Relaxed structures: ZrSn4Se10

One point defect at a time was put into ZrSn4Se10: Se vacancy (site 4 of 5); Sn vacancy (site 2 of 2). The perfect cell has 45 atoms. Its lattice was held, and the atoms relaxed.

ZrSn4Se10 (P-3m1), relaxed in r2SCAN+D3(BJ):
{"group": "P-3m1", "cell": {"a": 3.818, "c": 31.073}, "sites": [["Se", "2d", "1/3", "2/3", 0.1485], ["Se", "2d", "1/3", "2/3", 0.349], ["Se", "2d", "1/3", "2/3", 0.5496], ["Se", "2d", "1/3", "2/3", 0.7501], ["Se", "2d", "1/3", "2/3", 0.95], ["Sn", "2c", 0, 0, 0.1992], ["Sn", "2c", 0, 0, 0.3997], ["Zr", "1a", 0, 0, 0]]}

ZrSn4Se10 (P-3m1), relaxed in rVV10:
{"group": "P-3m1", "cell": {"a": 3.908, "c": 30.505}, "sites": [["Se", "2d", "1/3", "2/3", 0.0512], ["Se", "2d", "1/3", "2/3", 0.2537], ["Se", "2d", "1/3", "2/3", 0.453], ["Se", "2d", "1/3", "2/3", 0.6531], ["Se", "2d", "1/3", "2/3", 0.8523], ["Sn", "2c", 0, 0, 0.2006], ["Sn", "2c", 0, 0, 0.3999], ["Zr", "1a", 0, 0, 0]]}

A neutral Se vacancy (site 4 of 5) in ZrSn4Se10 (P-3m1), 45-atom cell, relaxed in r2SCAN+D3(BJ):
44
Lattice="5.7264 -3.3061 0 -5.7264 -3.3061 0 0 0 -31.0728" pbc="T T T"
Se 0.003 -4.633 -29.535
Se -1.907 -1.336 -29.537
Se 1.913 -1.336 -29.537
Se -3.815 -2.28 -26.47
Se 0.003 -2.28 -26.47
Se 3.82 -2.28 -26.47
Sn -1.906 -3.375 -24.894
Sn 1.912 -3.375 -24.894
Sn 0.003 -0.069 -24.894
Se 0.003 -4.47 -23.318
Se -1.906 -1.164 -23.318
Se 1.912 -1.164 -23.318
Se -1.906 -5.459 -20.244
Se 1.912 -5.459 -20.244
Se 0.003 -2.153 -20.243
Sn 0.003 -6.554 -18.668
Sn -1.906 -3.249 -18.668
Sn 1.912 -3.249 -18.668
Se -3.814 -4.345 -17.092
Se 0.003 -4.345 -17.092
Se 3.82 -4.345 -17.092
Se -1.906 -5.342 -14.014
Se 1.912 -5.342 -14.014
Se 0.003 -2.039 -14.022
Sn 0.003 -6.445 -12.441
Sn -1.906 -3.132 -12.441
Sn 1.912 -3.132 -12.441
Se -3.822 -4.235 -10.863
Se 0.003 -4.224 -10.869
Se 3.827 -4.235 -10.863
Se -1.777 -5.355 -7.881
Se 1.783 -5.355 -7.881
Se 0.003 -1.99 -7.477
Sn -2.14 -3.175 -6.428
Sn 2.146 -3.175 -6.428
Sn 0.003 -6.427 -5.698
Se -3.456 -4.589 -4.593
Se 3.462 -4.589 -4.593
Se -3.822 -2.439 -1.563
Se 0.003 -2.435 -1.588
Se 3.828 -2.439 -1.563
Zr -1.906 -3.54 -0.019
Zr 1.912 -3.54 -0.019
Zr 0.003 -0.235 -0.01

A neutral Se vacancy (site 4 of 5) in ZrSn4Se10 (P-3m1), 45-atom cell, relaxed in rVV10:
44
Lattice="5.8623 -3.3846 0 -5.8623 -3.3846 0 0 0 -30.5054" pbc="T T T"
Se 0.003 -4.74 -28.957
Se -1.951 -1.366 -28.959
Se 1.957 -1.366 -28.959
Se -3.905 -2.336 -26.009
Se 0.003 -2.335 -26.009
Se 3.911 -2.336 -26.009
Sn -1.951 -3.453 -24.393
Sn 1.957 -3.453 -24.393
Sn 0.003 -0.068 -24.393
Se 0.003 -4.57 -22.775
Se -1.951 -1.186 -22.775
Se 1.957 -1.186 -22.775
Se -1.951 -5.588 -19.936
Se 1.957 -5.588 -19.936
Se 0.003 -2.203 -19.934
Sn 0.003 -6.705 -18.316
Sn -1.952 -3.321 -18.317
Sn 1.958 -3.321 -18.317
Se -3.904 -4.438 -16.7
Se 0.003 -4.438 -16.699
Se 3.91 -4.438 -16.7
Se -1.952 -5.457 -13.837
Se 1.957 -5.457 -13.837
Se 0.003 -2.074 -13.848
Sn 0.003 -6.584 -12.221
Sn -1.952 -3.191 -12.226
Sn 1.958 -3.191 -12.226
Se -3.914 -4.319 -10.6
Se 0.003 -4.3 -10.614
Se 3.92 -4.319 -10.6
Se -1.798 -5.517 -7.843
Se 1.803 -5.517 -7.843
Se 0.003 -2.038 -7.475
Sn -2.177 -3.267 -6.379
Sn 2.183 -3.267 -6.379
Sn 0.003 -6.633 -5.607
Se -3.537 -4.726 -4.491
Se -2.32 -1.341 -4.491
Se -3.914 -2.495 -1.562
Se 0.003 -2.49 -1.597
Se 3.92 -2.495 -1.562
Zr -1.95 -3.624 -0.013
Zr 1.956 -3.624 -0.013
Zr 0.003 -0.243 -0.01

A neutral Sn vacancy (site 2 of 2) in ZrSn4Se10 (P-3m1), 45-atom cell, spin-polarized, relaxed in r2SCAN+D3(BJ) (doubtful: the cell's symmetry or starting geometry may have kept it from a lower structure):
{"group": "P31m", "cell": {"a": 6.612, "c": 31.073}, "sites": [["Se", "3c", 0, 0.3029, 0.1683], ["Se", "3c", 0, 0.333, 0.9607], ["Se", "3c", 0, 0.3333, 0.7523], ["Se", "3c", 0, 0.3333, 0.5414], ["Se", "3c", 0, 0.379, 0.3235], ["Se", "3c", 0, 0.6358, 0.2664], ["Se", "3c", 0, 0.6604, 0.4341], ["Se", "3c", 0, 0.6662, 0.0611], ["Se", "3c", 0, 0.6666, 0.6433], ["Se", "3c", 0, 0.6666, 0.8541], ["Sn", "1a", 0, 0, 0.3876], ["Sn", "1a", 0, 0, 0.5924], ["Sn", "1a", 0, 0, 0.8033], ["Sn", "2b", "1/3", "2/3", 0.2063], ["Sn", "2b", "1/3", "2/3", 0.3816], ["Sn", "2b", "1/3", "2/3", 0.5925], ["Sn", "2b", "1/3", "2/3", 0.8033], ["Zr", "1a", 0, 0, 0.0113], ["Zr", "2b", "1/3", "2/3", 0.0109]]}

A neutral Sn vacancy (site 2 of 2) in ZrSn4Se10 (P-3m1), 45-atom cell, spin-polarized, relaxed in rVV10:
{"group": "P31m", "cell": {"a": 6.769, "c": 30.505}, "sites": [["Se", "3c", 0, 0.2973, 0.1642], ["Se", "3c", 0, 0.3328, 0.9574], ["Se", "3c", 0, 0.3332, 0.7483], ["Se", "3c", 0, 0.3334, 0.5405], ["Se", "3c", 0, 0.3746, 0.3245], ["Se", "3c", 0, 0.6355, 0.2663], ["Se", "3c", 0, 0.6597, 0.4412], ["Se", "3c", 0, 0.666, 0.0602], ["Se", "3c", 0, 0.6665, 0.8548], ["Se", "3c", 0, 0.6667, 0.6472], ["Sn", "1a", 0, 0, 0.3934], ["Sn", "1a", 0, 0, 0.5939], ["Sn", "1a", 0, 0, 0.8017], ["Sn", "2b", "1/3", "2/3", 0.2031], ["Sn", "2b", "1/3", "2/3", 0.3861], ["Sn", "2b", "1/3", "2/3", 0.5941], ["Sn", "2b", "1/3", "2/3", 0.8016], ["Zr", "1a", 0, 0, 0.0095], ["Zr", "2b", "1/3", "2/3", 0.0087]]}
